Relaxed structures: MgFe2

Films of MgFe2 with (10-10) faces were cut to different thicknesses. Each has the bulk's composition, and bare surfaces. The in-plane lattice was held at the bulk's, and all atoms relaxed.

MgFe2 (P63/mmc), spin-polarized, relaxed in r2SCAN+rVV10:
{"group": "P6_3/mmc", "cell": {"a": 4.978, "c": 8.02}, "sites": [["Fe", "2a", 0, 0, 0], ["Fe", "6h", 0.1653, 0.3307, 0.75], ["Mg", "4f", "1/3", "2/3", 0.0609]]}

The (10-10) surface of MgFe2 (P63/mmc), 4.1 Å film, spin-polarized, relaxed in r2SCAN:
12
Lattice="4.9933 0 0 0 8.0523 0 0 0 15.7802" pbc="T T F"
Mg 0 0.443 6.485
Fe 2.497 2.013 6.532
Mg 0 3.583 6.485
Fe 1.221 6.039 7.245
Fe 3.772 6.039 7.245
Fe 2.497 0 7.89
Fe 2.497 4.026 7.89
Fe 1.221 2.013 8.535
Fe 3.772 2.013 8.535
Fe 2.497 6.039 9.248
Mg 0 4.469 9.296
Mg 0 7.609 9.296

The (10-10) surface of MgFe2 (P63/mmc), 4.1 Å film, spin-polarized, relaxed in PBEsol:
12
Lattice="4.7845 0 0 0 7.8445 0 0 0 15.7802" pbc="T T F"
Mg 0 0.382 6.467
Fe 2.392 1.961 6.518
Mg 0 3.541 6.467
Fe 1.166 5.883 7.336
Fe 3.618 5.883 7.336
Fe 2.392 0 7.89
Fe 2.392 3.922 7.89
Fe 1.166 1.961 8.444
Fe 3.618 1.961 8.444
Mg 0 4.304 9.313
Fe 2.392 5.883 9.262
Mg 0 7.463 9.313

The (10-10) surface of MgFe2 (P63/mmc), 4.1 Å film, spin-polarized, relaxed in r2SCAN+rVV10:
12
Lattice="4.9775 0 0 0 8.0217 0 0 0 15.7802" pbc="T T F"
Mg 0 0.44 6.48
Fe 2.489 2.005 6.531
Mg 0 3.571 6.48
Fe 1.217 6.016 7.243
Fe 3.761 6.016 7.243
Fe 2.489 0 7.89
Fe 2.489 4.011 7.89
Fe 1.217 2.005 8.537
Fe 3.761 2.005 8.537
Fe 2.489 6.016 9.25
Mg 0 4.451 9.3
Mg 0 7.582 9.3

The (10-10) surface of MgFe2 (P63/mmc), 8.3 Å film, spin-polarized, relaxed in r2SCAN:
24
Lattice="4.9933 0 0 0 8.0523 0 0 0 19.924" pbc="T T F"
Mg 0 0.433 6.446
Mg 0 3.593 6.446
Fe 2.497 2.013 6.469
Fe 1.243 6.039 7.128
Fe 3.75 6.039 7.128
Fe 2.497 4.041 7.808
Fe 2.497 8.038 7.808
Fe 1.244 2.013 8.49
Fe 3.75 2.013 8.49
Fe 2.497 6.039 9.241
Mg 0 4.52 9.268
Mg 0 7.559 9.268
Mg 2.497 0.494 10.656
Fe 0 2.013 10.683
Mg 2.497 3.532 10.656
Fe 1.253 6.039 11.434
Fe 3.74 6.039 11.434
Fe 0 0.015 12.116
Fe 0 4.012 12.116
Fe 1.253 2.013 12.796
Fe 3.74 2.013 12.796
Mg 2.497 4.459 13.478
Fe 0 6.039 13.455
Mg 2.497 7.619 13.478

The (10-10) surface of MgFe2 (P63/mmc), 8.3 Å film, spin-polarized, relaxed in PBEsol:
24
Lattice="4.7845 0 0 0 7.8445 0 0 0 19.924" pbc="T T F"
Mg 0 0.406 6.463
Mg 0 3.516 6.463
Fe 2.392 1.961 6.585
Fe 1.17 5.883 7.264
Fe 3.614 5.883 7.264
Fe 2.392 3.941 7.876
Fe 2.392 7.826 7.876
Fe 1.175 1.961 8.528
Fe 3.61 1.961 8.528
Mg 0 4.407 9.288
Fe 2.392 5.883 9.28
Mg 0 7.36 9.288
Mg 2.392 0.485 10.636
Fe 0 1.961 10.644
Mg 2.392 3.437 10.636
Fe 1.217 5.883 11.396
Fe 3.567 5.883 11.396
Fe 0 0.018 12.048
Fe 0 3.904 12.048
Fe 1.222 1.961 12.66
Fe 3.562 1.961 12.66
Fe 0 5.883 13.339
Mg 2.392 4.329 13.461
Mg 2.392 7.438 13.461

The (10-10) surface of MgFe2 (P63/mmc), 8.3 Å film, spin-polarized, relaxed in r2SCAN+rVV10:
24
Lattice="4.9775 0 0 0 8.0217 0 0 0 19.924" pbc="T T F"
Mg 0 0.43 6.443
Mg 0 3.581 6.443
Fe 2.489 2.005 6.472
Fe 1.238 6.016 7.133
Fe 3.74 6.016 7.133
Fe 2.489 4.026 7.814
Fe 2.489 8.007 7.814
Fe 1.239 2.005 8.495
Fe 3.738 2.005 8.495
Fe 2.489 6.016 9.245
Mg 0 4.503 9.268
Mg 0 7.53 9.268
Mg 2.489 0.492 10.656
Fe 0 2.005 10.679
Mg 2.489 3.519 10.656
Fe 1.249 6.016 11.429
Fe 3.728 6.016 11.429
Fe 0 0.015 12.11
Fe 0 3.996 12.11
Fe 1.251 2.005 12.791
Fe 3.727 2.005 12.791
Mg 2.489 4.441 13.481
Fe 0 6.016 13.452
Mg 2.489 7.592 13.481

The (10-10) surface of MgFe2 (P63/mmc), 12.4 Å film, spin-polarized, relaxed in r2SCAN:
36
Lattice="4.9933 0 0 0 8.0523 0 0 0 24.0678" pbc="T T F"
Mg 0 0.434 6.356
Fe 2.497 2.013 6.37
Mg 0 3.592 6.356
Fe 1.237 6.039 7.027
Fe 3.756 6.039 7.027
Fe 2.497 4.04 7.71
Fe 2.497 8.038 7.71
Fe 1.248 2.013 8.396
Fe 3.745 2.013 8.396
Fe 2.497 6.039 9.143
Mg 0 4.518 9.179
Mg 0 7.561 9.179
Mg 2.497 0.487 10.597
Fe 0 2.013 10.599
Mg 2.497 3.539 10.597
Fe 1.239 6.039 11.327
Fe 3.754 6.039 11.327
Fe 0 0 12.034
Fe 0 4.026 12.034
Fe 1.239 2.013 12.741
Fe 3.754 2.013 12.741
Mg 2.497 4.513 13.471
Fe 0 6.039 13.469
Mg 2.497 7.565 13.471
Mg 0 0.492 14.889
Fe 2.497 2.013 14.925
Mg 0 3.534 14.889
Fe 1.248 6.039 15.672
Fe 3.745 6.039 15.672
Fe 2.497 0.014 16.357
Fe 2.497 4.012 16.357
Fe 1.237 2.013 17.041
Fe 3.756 2.013 17.041
Mg 0 4.46 17.712
Fe 2.497 6.039 17.697
Mg 0 7.618 17.712

The (10-10) surface of MgFe2 (P63/mmc), 12.4 Å film, spin-polarized, relaxed in PBEsol:
36
Lattice="4.7845 0 0 0 7.8445 0 0 0 24.0678" pbc="T T F"
Mg 0 0.414 6.481
Mg 0 3.508 6.481
Fe 2.392 1.961 6.596
Fe 1.167 5.883 7.256
Fe 3.617 5.883 7.256
Fe 2.392 3.945 7.889
Fe 2.392 7.822 7.889
Fe 1.184 1.961 8.558
Fe 3.6 1.961 8.558
Mg 0 4.407 9.285
Fe 2.392 5.883 9.289
Mg 0 7.359 9.285
Mg 2.392 0.492 10.648
Fe 0 1.961 10.647
Mg 2.392 3.431 10.648
Fe 1.205 5.883 11.362
Fe 3.58 5.883 11.362
Fe 0 0 12.034
Fe 0 3.922 12.034
Fe 1.205 1.961 12.706
Fe 3.58 1.961 12.706
Mg 2.392 4.414 13.42
Fe 0 5.883 13.421
Mg 2.392 7.353 13.42
Mg 0 0.485 14.783
Fe 2.392 1.961 14.779
Mg 0 3.437 14.783
Fe 1.184 5.883 15.51
Fe 3.6 5.883 15.51
Fe 2.392 0.023 16.179
Fe 2.392 3.9 16.179
Fe 1.167 1.961 16.811
Fe 3.617 1.961 16.811
Fe 2.392 5.883 17.472
Mg 0 4.336 17.587
Mg 0 7.431 17.587

The (10-10) surface of MgFe2 (P63/mmc), 12.4 Å film, spin-polarized, relaxed in r2SCAN+rVV10:
36
Lattice="4.9775 0 0 0 8.0217 0 0 0 24.0678" pbc="T T F"
Mg 0 0.431 6.359
Fe 2.489 2.005 6.381
Mg 0 3.58 6.359
Fe 1.232 6.016 7.039
Fe 3.745 6.016 7.039
Fe 2.489 4.025 7.724
Fe 2.489 8.008 7.724
Fe 1.244 2.005 8.409
Fe 3.734 2.005 8.409
Mg 0 4.5 9.185
Fe 2.489 6.016 9.153
Mg 0 7.532 9.185
Mg 2.489 0.486 10.602
Fe 0 2.005 10.603
Mg 2.489 3.525 10.602
Fe 1.236 6.016 11.327
Fe 3.741 6.016 11.327
Fe 0 0 12.034
Fe 0 4.011 12.034
Fe 1.236 2.005 12.741
Fe 3.741 2.005 12.741
Mg 2.489 4.497 13.466
Fe 0 6.016 13.465
Mg 2.489 7.536 13.466
Mg 0 0.489 14.883
Fe 2.489 2.005 14.915
Mg 0 3.521 14.883
Fe 1.244 6.016 15.659
Fe 3.734 6.016 15.659
Fe 2.489 0.014 16.344
Fe 2.489 3.997 16.344
Fe 1.232 2.005 17.029
Fe 3.745 2.005 17.029
Mg 0 4.442 17.709
Fe 2.489 6.016 17.686
Mg 0 7.59 17.709
